Crystal record: Ag2PbGeSe4 (I-4)

This crystal was derived from Cu2PbGeSe4 (I-4; itself made from CuInSe2 by substitution) by replacing Cu by Ag.

Structure relaxed by PBEsol in the program GPAW. Relaxed separately: the machine-learned potential PET-MAD-S 1.6.

Computing times, on virtual CPUs of a shared server
Method | k-points | One run
PBEsol (GPAW) | 6×6×6 | 3.7 min on 2 CPUs
PET-MAD-S 1.6 | n/a | under 1 s on 1 CPU
One run is the wall time to compute the 8-atom cell from scratch, at fixed geometry with those k-points, plus any analysis of its bands, orbitals and charges, which differs between methods.

A machine-learned potential finds that this structure, once disturbed, distorts and gains at least 7 meV per atom. Spin-orbit coupling is left out of the properties listed below, though the crystal holds Pb. In PBEsol, the valence edge lies off the points of symmetry and was only roughly located, which at times puts the hole mass 10% or more off.

{"space_group": "I-4 (No. 82)", "abc_angstrom": [5.979, 5.979, 12.492], "angles": [90, 90, 90], "sites": [["Ag", "2a", 0, 0, 0], ["Ag", "2c", 0, 0.5, 0.25], ["Ge", "2b", 0, 0, 0.5], ["Se", "8g", 0.2438, 0.2912, 0.1085], ["Pb", "2d", 0.5, 0, 0.25]]}

Ag has 4 Se at 2.61 to 2.64 Å; Ge has 4 Se at 2.40 Å; Pb has 4 Se at 2.92 Å.

Band gap (eV): PBEsol gives 0.39
Formation energy (eV/atom): PBEsol gives −0.172, PET-MAD-S 1.6 gives −0.277
Volume per atom (Å³): PBEsol gives 27.91, PET-MAD-S 1.6 gives 28.91
Harmonic-mean electron mass (m_e): PBEsol gives 0.401
Harmonic-mean hole mass (m_e): PBEsol gives 0.57

In PBEsol the gap is indirect; the valence edge is mainly Se p; the conduction edge is mainly Se p and Ge s. Local-orbital RPBE in the program SIESTA disagrees on the volume per atom, giving 32.06 Å³.

At 0 K, PET-MAD-S 1.6 finds a vibration that is very soft or unstable.